Relaxed structures: Cd3Ga2HfO8

In Cd3Ga2HfO8, one Cd atom in 6 (site 3 of 3) was replaced by Al, Cu or Ag. All runs used one cell of 28 atoms, in which the atoms and the lattice relaxed.

Cd3Ga2HfO8 (P1), relaxed in r2SCAN:
28
Lattice="-0.0006 6.6982 -0.0001 0.6658 -3.349 -5.9643 -9.005 -1.6737 0.0056" pbc="T T T"
Cd -8.077 -1.674 -5.922
Cd -8.078 1.675 -5.922
O -5.333 -1.674 -5.572
O -5.333 1.675 -5.572
Cd -2.379 -1.673 -5.284
Cd -2.379 1.676 -5.284
O -0.272 -1.675 -4.894
O -0.273 1.674 -4.894
O -7.339 -1.674 -3.653
O -7.34 1.675 -3.653
Ga -5.386 -1.674 -3.603
Ga -5.386 1.675 -3.603
O -3.494 -1.674 -3.449
O -3.494 1.675 -3.449
Hf -8.442 0 -2.972
Hf -8.443 3.349 -2.972
O -5.535 0.001 -2.618
O -5.535 3.35 -2.618
Cd -2.801 0.001 -2.281
O -0.624 -0.001 -2.347
Cd -2.802 3.35 -2.281
O -0.624 3.349 -2.347
O -7.684 0 -1.04
O -7.684 3.35 -1.04
Ga -5.798 0.001 -0.632
Ga -5.798 3.35 -0.632
O -3.885 0.001 -0.42
O -3.885 3.35 -0.42

Cd3Ga2HfO8 (started in P1), relaxed in PBEsol (doubtful: it relaxed to a cell whose proportions differ from the given one's by over 8%):
{"group": "Cm", "cell": {"a": 17.809, "b": 3.379, "c": 5.975, "beta": 96.62}, "sites": [["Cd", "2a", 0.1627, 0, 0.3848], ["Cd", "2a", 0.1685, 0.5, 0.8851], ["Cd", "2a", 0.4939, 0.5, 0.998], ["Ga", "2a", 0.3217, 0.5, 0.608], ["Ga", "2a", 0.3257, 0, 0.1046], ["Hf", "2a", 0.4788, 0, 0.4979], ["O", "2a", 0.0434, 0, 0.3903], ["O", "2a", 0.0483, 0.5, 0.8102], ["O", "2a", 0.2154, 0.5, 0.5653], ["O", "2a", 0.2169, 0, 0.0813], ["O", "2a", 0.325, 0.5, 0.9356], ["O", "2a", 0.3346, 0, 0.4463], ["O", "2a", 0.4309, 0.5, 0.6317], ["O", "2a", 0.4341, 0, 0.1609]]}

Cd3Ga2HfO8 (P1), relaxed in HSE06:
28
Lattice="-0.0002 6.711 0 0.6575 -3.3555 -5.9713 -8.9901 -1.6776 -0.0048" pbc="T T T"
Cd -8.055 -1.678 -5.925
Cd -8.055 1.678 -5.925
O -5.327 -1.678 -5.587
O -5.328 1.678 -5.587
Cd -2.383 -1.677 -5.302
Cd -2.383 1.678 -5.302
O -0.278 -1.678 -4.895
O -0.278 1.678 -4.895
O -7.334 -1.678 -3.653
O -7.334 1.678 -3.653
Ga -5.383 -1.678 -3.613
Ga -5.383 1.678 -3.613
O -3.487 -1.678 -3.467
O -3.487 1.678 -3.467
Hf -8.451 0 -2.98
Hf -8.451 3.355 -2.98
O -5.512 0 -2.627
O -5.512 3.356 -2.627
Cd -2.817 0 -2.305
O -0.637 0 -2.347
Cd -2.817 3.356 -2.305
O -0.637 3.355 -2.347
O -7.674 0 -1.05
O -7.674 3.356 -1.05
Ga -5.786 0 -0.642
Ga -5.786 3.356 -0.642
O -3.866 0 -0.429
O -3.866 3.356 -0.429

Cd3Ga2HfO8 (started in P1), relaxed in HISS:
{"group": "Cm", "cell": {"a": 17.897, "b": 3.341, "c": 5.962, "beta": 96.36}, "sites": [["Cd", "2a", 0.0151, 0, 0.0072], ["Cd", "2a", 0.3295, 0.5, 0.6153], ["Cd", "2a", 0.3344, 0, 0.1129], ["Ga", "2a", 0.1744, 0.5, 0.8932], ["Ga", "2a", 0.1786, 0, 0.3951], ["Hf", "2a", 0.0121, 0.5, 0.5012], ["O", "2a", 0.0671, 0.5, 0.8263], ["O", "2a", 0.0698, 0, 0.3869], ["O", "2a", 0.1703, 0, 0.0647], ["O", "2a", 0.177, 0.5, 0.5595], ["O", "2a", 0.2822, 0.5, 0.9287], ["O", "2a", 0.2848, 0, 0.4215], ["O", "2a", 0.4504, 0.5, 0.6083], ["O", "2a", 0.454, 0, 0.1792]]}

Al substituting for Cd (site 3 of 3) in Cd3Ga2HfO8 (P1), 1 in 6, relaxed in r2SCAN:
28
Lattice="0.1315 6.8306 -0.0292 0.5782 -3.3761 -5.8611 -8.8497 -1.8808 0.0015" pbc="T T T"
Cd -7.922 1.635 -5.84
O -5.043 -1.736 -5.493
O -5.112 1.569 -5.491
Cd -2.357 -1.778 -5.21
Cd -2.417 1.493 -5.225
O -0.321 1.854 -4.822
O -0.226 -1.62 -4.717
O -7.172 -1.583 -3.673
Ga -5.237 -1.749 -3.591
Ga -5.279 1.595 -3.566
O -7.235 1.548 -3.488
O -3.354 -2.104 -3.207
O -3.372 1.847 -3.235
Hf -7.997 -3.29 -2.982
Hf -8.472 -0.034 -2.902
O -5.622 3.384 -2.763
O -5.156 -0.088 -2.645
Cd -2.715 -0.133 -2.316
O -0.521 0.022 -2.272
Al -2.789 3.26 -2.339
O -1.039 3.119 -2.127
O -7.449 -0.082 -1.034
O -7.511 3.238 -0.989
O -3.665 3.263 -0.78
Ga -5.602 -0.097 -0.652
Ga -5.623 3.284 -0.652
O -3.72 -0.157 -0.378
Cd -8.731 1.609 -0.049

Al substituting for Cd (site 3 of 3) in Cd3Ga2HfO8 (P1), 1 in 6, relaxed in PBEsol (doubtful: it relaxed to a cell whose proportions differ from the given one's by over 8%):
28
Lattice="0.1228 6.818 -0.0287 0.5809 -3.371 -5.8508 -8.849 -1.8659 -0.0013" pbc="T T T"
Cd -7.936 1.638 -5.835
O -5.042 -1.729 -5.488
O -5.117 1.58 -5.488
Cd -2.355 -1.766 -5.203
Cd -2.408 1.506 -5.219
O -0.318 1.835 -4.822
O -0.235 -1.625 -4.718
O -7.174 -1.575 -3.661
Ga -5.235 -1.737 -3.584
Ga -5.285 1.599 -3.562
O -7.246 1.554 -3.482
O -3.342 -2.079 -3.206
O -3.368 1.845 -3.238
Hf -8.003 -3.278 -2.982
Hf -8.48 -0.029 -2.897
O -5.629 3.384 -2.746
O -5.153 -0.078 -2.632
Cd -2.715 -0.118 -2.308
O -0.533 0.013 -2.284
Al -2.787 3.263 -2.333
O -1.033 3.116 -2.131
O -7.463 -0.08 -1.034
O -7.534 3.242 -0.987
O -3.658 3.267 -0.761
Ga -5.633 3.287 -0.655
Ga -5.605 -0.093 -0.649
O -3.708 -0.145 -0.376
Cd -8.737 1.607 -0.054

Al substituting for Cd (site 3 of 3) in Cd3Ga2HfO8 (P1), 1 in 6, relaxed in HSE06:
28
Lattice="0.1277 6.8419 -0.0434 0.5805 -3.3698 -5.8601 -8.8399 -1.8791 0.007" pbc="T T T"
Cd -7.906 1.644 -5.847
O -5.035 -1.721 -5.493
O -5.123 1.594 -5.499
Cd -2.351 -1.761 -5.209
Cd -2.413 1.514 -5.225
O -0.311 1.855 -4.833
O -0.204 -1.627 -4.727
O -7.164 -1.575 -3.674
Ga -5.227 -1.74 -3.591
Ga -5.279 1.61 -3.572
O -7.23 1.558 -3.484
O -3.347 -2.099 -3.201
O -3.38 1.862 -3.241
Hf -7.982 -3.283 -2.98
Hf -8.461 -0.031 -2.903
O -5.624 3.407 -2.784
O -5.155 -0.076 -2.648
Cd -2.715 -0.116 -2.323
O -0.511 0.021 -2.265
Al -2.796 3.273 -2.347
O -1.046 3.116 -2.132
O -7.438 -0.074 -1.034
O -7.498 3.244 -0.998
O -3.678 3.28 -0.791
Ga -5.593 -0.086 -0.653
Ga -5.62 3.298 -0.651
O -3.711 -0.155 -0.379
Cd -8.722 1.611 -0.053

Cu substituting for Cd (site 3 of 3) in Cd3Ga2HfO8 (P1), 1 in 6, spin-polarized, relaxed in r2SCAN:
28
Lattice="0.0156 6.731 0.0019 0.7194 -3.3657 -5.889 -8.8461 -1.7033 0.1156" pbc="T T T"
O -5.06 -1.666 -5.408
O -5.036 1.633 -5.406
Cd -2.32 -1.66 -5.072
Cd -2.438 1.599 -5.112
O -0.182 -1.663 -4.858
O -0.31 1.681 -4.906
O -7.165 -1.588 -3.575
O -7.17 1.574 -3.559
Ga -5.219 -1.684 -3.471
Ga -5.213 1.66 -3.454
O -3.347 -1.862 -3.176
O -3.332 1.823 -3.148
Hf -8.398 -0.003 -2.884
Hf -8.042 3.381 -2.884
O -5.675 3.356 -2.589
O -5.254 -0.015 -2.508
O -0.562 -0.032 -2.355
O -0.672 3.4 -2.398
Cd -2.725 -0.037 -2.158
Cu -2.573 3.356 -2.09
O -7.5 -0.004 -0.965
O -7.566 3.342 -0.872
Ga -5.647 -0.001 -0.552
Ga -5.677 3.339 -0.56
O -3.749 3.316 -0.592
O -3.767 0.006 -0.283
Cd -8.687 1.671 0.069
Cd -8.668 5.038 0.086

Cu substituting for Cd (site 3 of 3) in Cd3Ga2HfO8 (P1), 1 in 6, spin-polarized, relaxed in PBEsol (doubtful: it relaxed to a cell whose proportions differ from the given one's by over 8%):
28
Lattice="0.0227 6.7041 0.0008 0.6723 -3.3505 -5.8951 -8.837 -1.7058 0.0518" pbc="T T T"
O -5.108 -1.673 -5.462
O -5.06 1.629 -5.458
Cd -2.455 1.583 -5.188
Cd -2.335 -1.655 -5.149
O -0.352 1.682 -4.874
O -0.22 -1.648 -4.826
O -7.192 -1.578 -3.608
O -7.188 1.553 -3.603
Ga -5.248 -1.687 -3.527
Ga -5.237 1.647 -3.511
O -3.362 -1.883 -3.254
O -3.344 1.828 -3.216
Hf -8.438 -0.003 -2.913
Hf -8.052 3.356 -2.914
O -5.239 -0.023 -2.555
O -5.699 3.335 -2.629
O -0.663 3.415 -2.358
O -0.589 -0.034 -2.325
Cd -2.746 -0.051 -2.245
Cu -2.588 3.33 -2.19
O -7.504 -0.015 -1.012
O -7.57 3.332 -0.9
Ga -5.642 -0.01 -0.599
Ga -5.669 3.319 -0.599
O -3.733 3.29 -0.632
O -3.743 0.001 -0.346
Cd -8.669 1.658 0.044
Cd -8.669 5.015 0.052

Cu substituting for Cd (site 3 of 3) in Cd3Ga2HfO8 (P1), 1 in 6, spin-polarized, relaxed in HSE06:
28
Lattice="0.0119 6.7469 -0.0006 0.7057 -3.3719 -5.8963 -8.8363 -1.7025 0.0941" pbc="T T T"
O -5.065 -1.666 -5.433
O -5.046 1.646 -5.434
Cd -2.329 -1.666 -5.108
Cd -2.439 1.627 -5.146
O -0.196 -1.668 -4.854
O -0.318 1.678 -4.895
O -7.169 -1.6 -3.586
O -7.175 1.589 -3.573
Ga -5.224 -1.685 -3.493
Ga -5.22 1.668 -3.48
O -3.345 -1.844 -3.205
O -3.338 1.816 -3.183
Hf -8.389 0.001 -2.897
Hf -8.061 3.389 -2.897
O -5.662 3.366 -2.606
O -5.266 -0.011 -2.534
O -0.682 3.397 -2.391
O -0.568 -0.028 -2.336
Cd -2.732 -0.027 -2.192
Cu -2.615 3.368 -2.142
O -7.498 0 -0.974
O -7.559 3.352 -0.889
Ga -5.645 0.003 -0.571
O -3.737 3.334 -0.593
Ga -5.668 3.351 -0.575
O -3.76 0.011 -0.313
Cd -8.667 1.677 0.065
Cd -8.652 5.05 0.079

Cu substituting for Cd (site 3 of 3) in Cd3Ga2HfO8 (P1), 1 in 6, spin-polarized, relaxed in HISS:
28
Lattice="0.0057 6.7117 0.0016 0.7054 -3.3569 -5.8575 -8.8022 -1.6855 0.0917" pbc="T T T"
O -5.045 -1.654 -5.399
O -5.027 1.641 -5.396
Cd -2.322 -1.652 -5.078
Cd -2.426 1.626 -5.111
O -0.318 1.665 -4.867
O -0.202 -1.665 -4.828
O -7.141 -1.592 -3.567
O -7.148 1.589 -3.555
Ga -5.205 -1.673 -3.472
Ga -5.201 1.666 -3.457
O -3.337 -1.823 -3.185
O -3.325 1.806 -3.159
Hf -8.347 0.003 -2.879
Hf -8.051 3.37 -2.875
O -5.627 3.352 -2.587
O -5.254 -0.005 -2.52
O -0.685 3.376 -2.367
O -0.57 -0.033 -2.314
Cd -2.72 -0.025 -2.171
Cu -2.623 3.356 -2.138
O -7.467 0.005 -0.962
O -7.525 3.341 -0.88
Ga -5.625 0.008 -0.566
Ga -5.647 3.341 -0.572
O -3.727 3.328 -0.581
O -3.752 0.017 -0.31
Cd -8.638 1.675 0.062
Cd -8.622 5.028 0.08

Ag substituting for Cd (site 3 of 3) in Cd3Ga2HfO8 (P1), 1 in 6, spin-polarized, relaxed in r2SCAN:
28
Lattice="-0.0038 6.7124 -0.0013 0.8307 -3.3556 -5.9042 -8.9673 -1.673 0.2524" pbc="T T T"
O -5.14 -1.667 -5.33
O -5.067 1.676 -5.325
O -0.078 -1.662 -4.971
Cd -2.387 1.672 -4.976
O -0.233 1.658 -5.025
Cd -2.223 -1.68 -4.915
O -7.202 -1.58 -3.508
O -7.202 1.592 -3.524
Ga -5.245 -1.663 -3.379
Ga -5.251 1.677 -3.367
O -3.383 -1.774 -3.124
O -3.376 1.788 -3.078
Hf -8.427 -0.011 -2.848
Hf -8.104 3.363 -2.832
O -0.53 3.408 -2.559
O -0.551 -0.034 -2.484
O -5.714 3.364 -2.469
O -5.343 0.005 -2.409
Cd -2.711 -0.016 -2.026
Ag -2.446 3.369 -1.753
O -7.604 0 -0.913
O -7.678 3.371 -0.809
Ga -5.738 0.017 -0.462
Ga -5.803 3.353 -0.436
O -3.904 3.31 -0.302
O -3.84 0.043 -0.197
Cd -8.808 -1.669 0.135
Cd -8.744 1.675 0.151

Ag substituting for Cd (site 3 of 3) in Cd3Ga2HfO8 (P1), 1 in 6, spin-polarized, relaxed in PBEsol (doubtful: it relaxed to a cell whose proportions differ from the given one's by over 8%):
28
Lattice="0.003 6.7434 0.0003 0.7914 -3.3717 -5.905 -8.8993 -1.6898 0.2072" pbc="T T T"
O -5.005 -1.683 -5.352
O -5.034 1.678 -5.367
Cd -2.345 -1.702 -5.015
Cd -2.348 1.693 -5.016
O -0.212 -1.688 -4.904
O -0.22 1.692 -4.905
O -7.159 -1.681 -3.639
O -7.154 1.674 -3.623
Ga -5.22 -1.701 -3.412
Ga -5.225 1.692 -3.416
O -3.364 -1.748 -3.11
O -3.375 1.738 -3.119
Hf -8.113 -0.012 -2.846
Hf -8.091 3.378 -2.844
O -5.602 -0.009 -2.486
O -5.676 3.373 -2.482
O -0.472 3.374 -2.518
O -0.454 0.003 -2.434
Cd -2.574 0.001 -2.087
Ag -2.413 3.374 -1.833
O -7.6 0.023 -0.823
O -7.636 3.344 -0.811
Ga -5.711 0.001 -0.468
Ga -5.753 3.365 -0.469
O -3.838 3.368 -0.356
O -3.802 -0.004 -0.329
Cd -8.807 -1.684 0.113
Cd -8.859 1.679 0.105

Ag substituting for Cd (site 3 of 3) in Cd3Ga2HfO8 (P1), 1 in 6, spin-polarized, relaxed in HSE06:
28
Lattice="-0.0118 6.7331 -0.0043 0.7996 -3.3643 -5.9095 -8.9603 -1.6676 0.2008" pbc="T T T"
O -5.154 -1.661 -5.381
O -5.09 1.691 -5.374
Cd -2.266 -1.675 -4.988
Cd -2.411 1.7 -5.04
O -0.263 1.653 -4.986
O -0.119 -1.671 -4.94
O -7.224 1.615 -3.56
O -7.217 -1.59 -3.542
Ga -5.259 -1.659 -3.424
Ga -5.274 1.693 -3.414
O -3.396 -1.755 -3.179
O -3.394 1.797 -3.135
Hf -8.421 -0.005 -2.874
Hf -8.138 3.38 -2.862
O -5.372 0.017 -2.458
O -5.721 3.383 -2.512
O -0.543 3.401 -2.518
O -0.553 -0.03 -2.439
Cd -2.73 -0.004 -2.1
Ag -2.494 3.375 -1.836
O -7.609 0.006 -0.932
O -7.683 3.386 -0.841
Ga -5.738 0.024 -0.502
Ga -5.807 3.374 -0.48
O -3.9 3.341 -0.355
O -3.832 0.048 -0.254
Cd -8.802 -1.67 0.116
Cd -8.727 1.683 0.136

Ag substituting for Cd (site 3 of 3) in Cd3Ga2HfO8 (P1), 1 in 6, spin-polarized, relaxed in HISS:
28
Lattice="-0.0115 6.6997 -0.0031 0.8062 -3.3486 -5.8682 -8.9208 -1.6596 0.2144" pbc="T T T"
O -5.113 -1.656 -5.329
O -5.058 1.681 -5.323
O -0.254 1.643 -4.967
Cd -2.392 1.69 -4.983
Cd -2.255 -1.667 -4.937
O -0.118 -1.662 -4.926
O -7.177 -1.586 -3.512
O -7.185 1.61 -3.527
Ga -5.227 -1.654 -3.386
Ga -5.242 1.685 -3.377
O -3.374 -1.742 -3.134
O -3.372 1.786 -3.092
Hf -8.372 -0.003 -2.849
Hf -8.115 3.363 -2.832
O -5.673 3.365 -2.482
O -0.553 3.384 -2.508
O -5.348 0.015 -2.432
O -0.552 -0.034 -2.425
Cd -2.712 0 -2.061
Ag -2.494 3.356 -1.82
O -7.571 0.007 -0.913
O -7.638 3.366 -0.824
Ga -5.711 0.022 -0.486
Ga -5.773 3.356 -0.465
O -3.878 3.328 -0.34
O -3.819 0.044 -0.236
Cd -8.756 -1.663 0.123
Cd -8.683 1.676 0.143
